Relaxed structures: HfO2

The crystal structure of HfO2 was changed from Pca21 to rutile, P21/c or fluorite. The composition was held, and the atoms and the lattice relaxed within each structure's symmetry.

HfO2 (P42/mnm), relaxed in PBE (VASP):
{"group": "P4_2/mnm", "cell": {"a": 4.86, "c": 3.224}, "sites": [["Hf", "2a", 0, 0, 0], ["O", "4f", 0.1948, 0.8052, 0.5]]}
